Relaxed structures: ReSSe

In ReSSe, every Re atom was replaced by Mo, Sn or W. Each began in the structure of ReSSe, and the atoms and the lattice relaxed within its symmetry.

SnSSe (P63mc), held on the lattice of ReSSe, relaxed in PBE+D3(BJ):
{"group": "P6_3mc", "cell": {"a": 3.134, "c": 12.602}, "sites": [["S", "2b", "1/3", "2/3", 0.0839], ["Se", "2b", "1/3", "2/3", 0.427], ["Sn", "2b", "1/3", "2/3", 0.7391]]}
